Relaxed structures: TaW3S8

Biaxial strain was applied to TaW3S8 in the (010) plane. Positive strain is tensile. Indices refer to the conventional cell of the ordered crystal (Pmm2). On the hexagonal axes of the simpler crystal in which Ta and W aren't told apart, (010) is of the type {0001}. The atoms and the rest of the lattice relaxed, so that the only stress is the imposed one.

TaW3S8 (Pmm2), -1% biaxial strain in the (010) plane, relaxed in rev-vdW-DF2 (VASP):
{"group": "Pmm2", "cell": {"a": 3.177, "b": 12.295, "c": 5.508}, "sites": [["S", "2g", 0, 0.1284, 0.3294], ["S", "2g", 0, 0.372, 0.6667], ["S", "2h", 0.5, 0.1305, 0.8367], ["S", "2h", 0.5, 0.372, 0.1666], ["Ta", "1a", 0, 0, 0.6697], ["W", "1b", 0, 0.5, 0.3334], ["W", "1c", 0.5, 0, 0.1646], ["W", "1d", 0.5, 0.5, 0.8334]]}

TaW3S8 (Pmm2), -2% biaxial strain in the (010) plane, relaxed in r2SCAN+D3(BJ) (VASP):
{"group": "Pmm2", "cell": {"a": 3.146, "b": 12.342, "c": 5.454}, "sites": [["S", "2g", 0, 0.1272, 0.3297], ["S", "2g", 0, 0.373, 0.6666], ["S", "2h", 0.5, 0.1296, 0.8365], ["S", "2h", 0.5, 0.373, 0.1665], ["Ta", "1a", 0, 0, 0.6706], ["W", "1b", 0, 0.5, 0.3333], ["W", "1c", 0.5, 0, 0.164], ["W", "1d", 0.5, 0.5, 0.8333]]}

TaW3S8 (Pmm2), -2% biaxial strain in the (010) plane, relaxed in rev-vdW-DF2 (VASP):
{"group": "Pmm2", "cell": {"a": 3.145, "b": 12.339, "c": 5.452}, "sites": [["S", "2g", 0, 0.1289, 0.3296], ["S", "2g", 0, 0.3715, 0.6667], ["S", "2h", 0.5, 0.1311, 0.8366], ["S", "2h", 0.5, 0.3716, 0.1665], ["Ta", "1a", 0, 0, 0.6697], ["W", "1b", 0, 0.5, 0.3333], ["W", "1c", 0.5, 0, 0.1647], ["W", "1d", 0.5, 0.5, 0.8333]]}

TaW3S8 (Pmm2), -3% biaxial strain in the (010) plane, relaxed in r2SCAN+D3(BJ) (VASP):
{"group": "Pmm2", "cell": {"a": 3.114, "b": 12.38, "c": 5.399}, "sites": [["S", "2g", 0, 0.1278, 0.3298], ["S", "2g", 0, 0.3725, 0.6668], ["S", "2h", 0.5, 0.1302, 0.8362], ["S", "2h", 0.5, 0.3725, 0.1666], ["Ta", "1a", 0, 0, 0.6705], ["W", "1b", 0, 0.5, 0.3334], ["W", "1c", 0.5, 0, 0.164], ["W", "1d", 0.5, 0.5, 0.8334]]}

TaW3S8 (Pmm2), -3% biaxial strain in the (010) plane, relaxed in rev-vdW-DF2 (VASP):
{"group": "Pmm2", "cell": {"a": 3.113, "b": 12.385, "c": 5.396}, "sites": [["S", "2g", 0, 0.1294, 0.3296], ["S", "2g", 0, 0.371, 0.6669], ["S", "2h", 0.5, 0.1316, 0.8362], ["S", "2h", 0.5, 0.3711, 0.1667], ["Ta", "1a", 0, 0, 0.6696], ["W", "1b", 0, 0.5, 0.3335], ["W", "1c", 0.5, 0, 0.1645], ["W", "1d", 0.5, 0.5, 0.8335]]}

TaW3S8 (Pmm2), -3% biaxial strain in the (010) plane, other dimensions held, relaxed in r2SCAN+D3(BJ) (VASP):
{"group": "Pmm2", "cell": {"a": 3.114, "b": 12.263, "c": 5.399}, "sites": [["S", "2g", 0, 0.1289, 0.33], ["S", "2g", 0, 0.3714, 0.6665], ["S", "2h", 0.5, 0.1313, 0.8365], ["S", "2h", 0.5, 0.3714, 0.1664], ["Ta", "1a", 0, 0, 0.6707], ["W", "1b", 0, 0.5, 0.3331], ["W", "1c", 0.5, 0, 0.1643], ["W", "1d", 0.5, 0.5, 0.8332]]}

TaW3S8 (Pmm2), -3% biaxial strain in the (010) plane, other dimensions held, relaxed in rev-vdW-DF2 (VASP):
{"group": "Pmm2", "cell": {"a": 3.113, "b": 12.253, "c": 5.396}, "sites": [["S", "2g", 0, 0.1307, 0.3297], ["S", "2g", 0, 0.3698, 0.6668], ["S", "2h", 0.5, 0.1329, 0.8363], ["S", "2h", 0.5, 0.3698, 0.1667], ["Ta", "1a", 0, 0, 0.6695], ["W", "1b", 0, 0.5, 0.3335], ["W", "1c", 0.5, 0, 0.1647], ["W", "1d", 0.5, 0.5, 0.8334]]}
